Relaxed structures: Ti2NbVO8

In Ti2NbVO8, every Ti atom was replaced by Cr or Ir. Each began in the structure of Ti2NbVO8, and the atoms and the lattice relaxed within its symmetry.

Ti2NbVO8 (Pmmm), spin-polarized, unstable to distortion according to a learned potential, relaxed in BLYP (VASP):
{"group": "Pmmm", "cell": {"a": 3.011, "b": 6.689, "c": 6.75}, "sites": [["Nb", "1e", 0, 0.5, 0], ["O", "2m", 0, 0.1952, 0], ["O", "2n", 0, 0.3068, 0.5], ["O", "2s", 0.5, 0, 0.3027], ["O", "2t", 0.5, 0.5, 0.2018], ["Ti", "1b", 0.5, 0, 0], ["Ti", "1h", 0.5, 0.5, 0.5], ["V", "1c", 0, 0, 0.5]]}

Ti2NbVO8 (Pmmm), spin-polarized, unstable to distortion according to a learned potential, relaxed in r2SCAN (VASP):
{"group": "Pmmm", "cell": {"a": 2.983, "b": 6.543, "c": 6.592}, "sites": [["Nb", "1e", 0, 0.5, 0], ["O", "2m", 0, 0.1985, 0], ["O", "2n", 0, 0.3064, 0.5], ["O", "2s", 0.5, 0, 0.2969], ["O", "2t", 0.5, 0.5, 0.2], ["Ti", "1b", 0.5, 0, 0], ["Ti", "1h", 0.5, 0.5, 0.5], ["V", "1c", 0, 0, 0.5]]}

Ti2NbVO8 (Pmmm), spin-polarized, unstable to distortion according to a learned potential, relaxed in LDA (SIESTA):
{"group": "Pmmm", "cell": {"a": 2.926, "b": 6.479, "c": 6.55}, "sites": [["Nb", "1e", 0, 0.5, 0], ["O", "2m", 0, 0.1959, 0], ["O", "2n", 0, 0.303, 0.5], ["O", "2s", 0.5, 0, 0.3033], ["O", "2t", 0.5, 0.5, 0.203], ["Ti", "1b", 0.5, 0, 0], ["Ti", "1h", 0.5, 0.5, 0.5], ["V", "1c", 0, 0, 0.5]]}

Cr2NbVO8 (Pmmm), spin-polarized, unstable to distortion according to a learned potential, relaxed in BLYP (VASP):
{"group": "Pmmm", "cell": {"a": 3.017, "b": 6.526, "c": 6.624}, "sites": [["Cr", "1b", 0.5, 0, 0], ["Cr", "1h", 0.5, 0.5, 0.5], ["Nb", "1e", 0, 0.5, 0], ["O", "2m", 0, 0.1932, 0], ["O", "2n", 0, 0.3014, 0.5], ["O", "2s", 0.5, 0, 0.3067], ["O", "2t", 0.5, 0.5, 0.202], ["V", "1c", 0, 0, 0.5]]}

Cr2NbVO8 (Pmmm), spin-polarized, unstable to distortion according to a learned potential, relaxed in LDA (SIESTA):
{"group": "Pmmm", "cell": {"a": 2.911, "b": 6.325, "c": 6.402}, "sites": [["Cr", "1b", 0.5, 0, 0], ["Cr", "1h", 0.5, 0.5, 0.5], ["Nb", "1e", 0, 0.5, 0], ["O", "2m", 0, 0.1916, 0], ["O", "2n", 0, 0.3026, 0.5], ["O", "2s", 0.5, 0, 0.3026], ["O", "2t", 0.5, 0.5, 0.2061], ["V", "1c", 0, 0, 0.5]]}

Ir2NbVO8 (Pmmm), spin-polarized, relaxed in BLYP (VASP):
{"group": "Pmmm", "cell": {"a": 3.152, "b": 6.612, "c": 6.647}, "sites": [["Ir", "1b", 0.5, 0, 0], ["Ir", "1h", 0.5, 0.5, 0.5], ["Nb", "1e", 0, 0.5, 0], ["O", "2m", 0, 0.1941, 0], ["O", "2n", 0, 0.2998, 0.5], ["O", "2s", 0.5, 0, 0.311], ["O", "2t", 0.5, 0.5, 0.1964], ["V", "1c", 0, 0, 0.5]]}

Ir2NbVO8 (Pmmm), spin-polarized, relaxed in LDA (SIESTA):
{"group": "Pmmm", "cell": {"a": 3.055, "b": 6.384, "c": 6.425}, "sites": [["Ir", "1b", 0.5, 0, 0], ["Ir", "1h", 0.5, 0.5, 0.5], ["Nb", "1e", 0, 0.5, 0], ["O", "2m", 0, 0.1929, 0], ["O", "2n", 0, 0.3001, 0.5], ["O", "2s", 0.5, 0, 0.3092], ["O", "2t", 0.5, 0.5, 0.1979], ["V", "1c", 0, 0, 0.5]]}

Cr2NbVO8 (Pmmm), held on the lattice of Ti2NbVO8, spin-polarized, relaxed in PBEsol (GPAW):
{"group": "Pmmm", "cell": {"a": 2.951, "b": 6.538, "c": 6.597}, "sites": [["Cr", "1b", 0.5, 0, 0], ["Cr", "1h", 0.5, 0.5, 0.5], ["Nb", "1e", 0, 0.5, 0], ["O", "2m", 0, 0.1954, 0], ["O", "2n", 0, 0.3043, 0.5], ["O", "2s", 0.5, 0, 0.3053], ["O", "2t", 0.5, 0.5, 0.2001], ["V", "1c", 0, 0, 0.5]]}

Cr2NbVO8 (Pmmm), held on the lattice of Ti2NbVO8, spin-polarized, relaxed in BLYP (VASP):
{"group": "Pmmm", "cell": {"a": 3.011, "b": 6.689, "c": 6.75}, "sites": [["Cr", "1b", 0.5, 0, 0], ["Cr", "1h", 0.5, 0.5, 0.5], ["Nb", "1e", 0, 0.5, 0], ["O", "2m", 0, 0.1948, 0], ["O", "2n", 0, 0.3029, 0.5], ["O", "2s", 0.5, 0, 0.3096], ["O", "2t", 0.5, 0.5, 0.2007], ["V", "1c", 0, 0, 0.5]]}

Cr2NbVO8 (Pmmm), held on the lattice of Ti2NbVO8, spin-polarized, relaxed in LDA (SIESTA):
{"group": "Pmmm", "cell": {"a": 2.926, "b": 6.479, "c": 6.55}, "sites": [["Cr", "1b", 0.5, 0, 0], ["Cr", "1h", 0.5, 0.5, 0.5], ["Nb", "1e", 0, 0.5, 0], ["O", "2m", 0, 0.1926, 0], ["O", "2n", 0, 0.304, 0.5], ["O", "2s", 0.5, 0, 0.3055], ["O", "2t", 0.5, 0.5, 0.2043], ["V", "1c", 0, 0, 0.5]]}
